Crystal record: TiSiC2 (Pmc21)

The starting structure is that of SiC (P6_3mc), with 1/2 of the Si replaced by Ti in one ordered arrangement.

How was it computed?
r2SCAN: meta-GGA DFT (VASP), gave the structure
HSE06: hybrid DFT (VASP), at the r2SCAN geometry

Computing times, on virtual CPUs of a shared Intel Xeon server
Method | k-points | One run
r2SCAN (VASP) | 11×6×8 | not given
r2SCAN (GPAW) | 11×6×8 | 4.3 min on 6 CPUs
MS2 (GPAW) | 11×6×8 | 4.9 min on 4 CPUs
HSE06 (VASP) | 10×6×8 | not given
B3LYP (VASP) | 6×4×5 | not given
RPA@r2SCAN (VASP) | n/a | not given
One run is the wall time to compute the 8-atom cell from scratch, at fixed geometry with those k-points, plus any analysis of its bands, orbitals and charges, which differs between methods. HSE06 (VASP) takes its exact exchange from every second k-point along each axis. The RPA's time for a cell covers about twenty starts of its program, on the primitive cell and several k-meshes, which count as one run.

The formation energy's elemental references include diamond-cubic C. A mobility here is the drift mobility that phonons alone allow, with no impurities, defects or alloy disorder; a Hall mobility can be 0.6 to 2 times that. It is from the Boltzmann equation at the r2SCAN geometry, with bands fitted to a separate HSE06 run and spin–orbit coupling added. The phonons and couplings are PBEsol's, as the program for them takes no meta-GGA. The phonons are adjusted to match the speeds of sound and zone-centre vibrations of r2SCAN (VASP), and PBEsol's permittivity is lowered by a rule tuned to measured ones. In tests with r2SCAN the mobility was 0.7 to 1.2 times the highest measured one for the purest crystals (Si, Ge, GaAs and InP). Across 33 crystals this ratio was typically 1.3, as it was with PBEsol, and between 0.8 and 5 in four cases out of five. A change of under about 10% can be numerical. For holes, two kinds of valley lie so close in energy that HSE06's usual error could change the mobility greatly.

What does the calculation predict?
Property | Method and value
Band gap (eV) | r2SCAN gives 0.79, HSE06 gives 1.39
Formation energy (eV/atom) | r2SCAN gives −0.280
Volume per atom (Å³) | r2SCAN gives 11.45
Electron mobility at 300 K (mean over directions), in cm²/(V s) | r2SCAN gives 69.0

In r2SCAN the gap is indirect; the valence edge is mainly C p; the conduction edge is mainly Ti d. Local-orbital PBEsol in the program SIESTA disagrees on the band gap, giving 0.00 eV. PBEsol in the program Quantum ESPRESSO disagrees on the band gap, giving 0.00 eV.

What is known of its stability?
At 0 K, r2SCAN finds no imaginary vibration at the zone centre, though PBEsol in the program Quantum ESPRESSO finds it unstable against strain. The RPA's numerical error is about 5 meV per atom in a crystal with a clear gap and 15 in one without, or at times three times that, so it doesn't resolve smaller differences. In RPA@r2SCAN (VASP), at the r2SCAN geometry, this crystal's formation energy from the elements is −0.152 eV/atom.

Where are the atoms?
The crystal is orthorhombic (Pmc21). Its primitive cell in fractional coordinates:
a, b, c = 3.233, 5.875, 4.824 Å; α, β, γ = 90°, 90°, 90°
C 0 0.32 0.0947
C 0.5 0.1393 0.6182
C 0.5 0.8607 0.1182
C 0 0.68 0.5947
Si 0.5 0.1633 0.0046
Si 0.5 0.8367 0.5046
Ti 0 0.3287 0.5326
Ti 0 0.6713 0.0326